Relaxed structures: SnSSe

Films of SnSSe with (110) faces were cut to different thicknesses. Each has the bulk's composition, and bare surfaces. Indices refer to the conventional cell of the ordered crystal (I41md). On the cubic axes of the simpler crystal in which S and Se aren't told apart, (110) is of the type {100}. The in-plane lattice was held at the bulk's, and all atoms relaxed.

SnSSe (I41md), relaxed in LDA (VASP):
{"group": "I4_1md", "cell": {"a": 7.417, "c": 10.499}, "sites": [["S", "8b", 0, 0.2584, 0.8743], ["Se", "8b", 0, 0.261, 0.3729], ["Sn", "8b", 0, 0.2492, 0.6278]]}

The (110) surface of SnSSe (I41md), 5.3 Å film, relaxed in PBEsol (GPAW):
12
Lattice="7.4793 0.0092 0 -0.005 7.4793 0 0 0 15.7597" pbc="T T F"
S 3.894 1.793 6.303
Se 7.362 5.609 6.306
S 3.874 5.546 6.487
Se 0.039 1.887 6.563
Sn 5.626 0.146 6.828
Sn 5.561 3.56 6.806
Sn 0.135 5.627 8.932
Sn 3.549 5.567 8.953
Se 1.887 0.042 9.197
S 5.539 3.884 9.273
S 1.785 3.897 9.457
Se 5.595 7.373 9.454

The (110) surface of SnSSe (I41md), 5.3 Å film, relaxed in LDA (VASP):
12
Lattice="7.4204 0.0106 0 -0.0035 7.4204 0 0 0 15.7597" pbc="T T F"
S 3.871 1.77 6.283
Se 7.32 5.547 6.302
S 3.841 5.497 6.491
Se 0.083 1.852 6.7
Sn 5.587 0.127 6.832
Sn 5.531 3.526 6.808
Sn 0.117 5.587 8.928
Sn 3.515 5.538 8.951
Se 1.852 0.087 9.059
S 5.489 3.851 9.269
S 1.762 3.874 9.476
Se 5.533 7.33 9.457

The (110) surface of SnSSe (I41md), 7.9 Å film, relaxed in PBEsol (GPAW):
18
Lattice="7.4793 0.0092 0 -0.005 7.4793 0 0 0 18.4068" pbc="T T F"
Se 7.403 1.862 6.201
S 3.825 1.858 6.449
Se 7.386 5.591 6.466
S 3.878 5.584 6.643
Sn 5.573 0.137 6.804
Sn 5.567 3.583 6.801
Se 1.897 0.049 8.986
S 1.894 3.78 9.104
Sn 0.02 5.584 9.179
Sn 3.76 5.588 9.228
S 5.634 3.785 9.303
Se 5.637 0.054 9.421
Sn 1.833 0.132 11.602
Sn 1.828 3.578 11.606
S 0.138 5.579 11.764
Se 3.646 5.587 11.941
S 0.086 1.853 11.958
Se 3.663 1.858 12.206

The (110) surface of SnSSe (I41md), 7.9 Å film, relaxed in LDA (VASP):
18
Lattice="7.4204 0.0106 0 -0.0035 7.4204 0 0 0 18.4068" pbc="T T F"
Se 7.375 1.843 6.279
S 3.782 1.847 6.468
Se 7.333 5.546 6.471
S 3.836 5.542 6.661
Sn 5.525 0.135 6.825
Sn 5.526 3.556 6.82
Se 1.879 0.065 8.972
S 1.879 3.739 9.09
Sn 0.02 5.541 9.172
Sn 3.73 5.547 9.234
S 5.589 3.745 9.317
Se 5.59 0.07 9.435
Sn 1.815 0.129 11.582
Sn 1.816 3.551 11.587
S 0.126 5.537 11.746
S 0.071 1.842 11.939
Se 3.623 5.54 11.936
Se 3.664 1.838 12.128

The (110) surface of SnSSe (I41md), 10.6 Å film, relaxed in PBEsol (GPAW):
24
Lattice="7.4793 0.0092 0 -0.005 7.4793 0 0 0 21.054" pbc="T T F"
Se 7.396 1.869 6.19
S 3.818 1.852 6.444
Se 7.378 5.592 6.458
S 3.855 5.581 6.652
Sn 5.57 0.135 6.784
Sn 5.556 3.584 6.793
Se 1.87 0.05 9.112
Sn 0.029 5.58 9.184
Sn 3.729 5.589 9.231
S 1.867 3.797 9.253
S 5.626 3.797 9.286
Se 5.635 0.037 9.388
Se 3.768 1.9 11.666
S 0.049 1.889 11.768
S 0.051 5.61 11.801
Sn 1.839 7.474 11.823
Sn 1.837 3.775 11.87
Se 3.784 5.614 11.942
Sn 3.866 1.836 14.27
Sn 7.316 1.828 14.261
S 1.837 0.121 14.402
S 5.587 0.086 14.61
Se 1.841 3.644 14.596
Se 5.597 3.664 14.864

The (110) surface of SnSSe (I41md), 10.6 Å film, relaxed in LDA (VASP):
24
Lattice="7.4204 0.0106 0 -0.0035 7.4204 0 0 0 21.054" pbc="T T F"
Se 7.368 1.844 6.269
S 3.776 1.84 6.479
Se 7.331 5.542 6.482
S 3.817 5.536 6.682
Sn 5.524 0.127 6.815
Sn 5.52 3.554 6.823
Se 1.857 0.063 9.104
Sn 0.03 5.535 9.197
S 1.856 3.751 9.255
S 5.585 3.752 9.312
Sn 3.705 5.544 9.252
Se 5.592 0.051 9.412
Se 3.753 1.887 11.642
S 0.033 1.876 11.742
S 0.036 5.568 11.799
Sn 1.825 7.42 11.802
Sn 1.823 3.746 11.857
Se 3.768 5.573 11.95
Sn 3.829 1.82 14.239
Sn 7.255 1.822 14.231
S 1.821 0.112 14.372
S 5.545 0.075 14.575
Se 1.819 3.626 14.572
Se 5.542 3.667 14.785
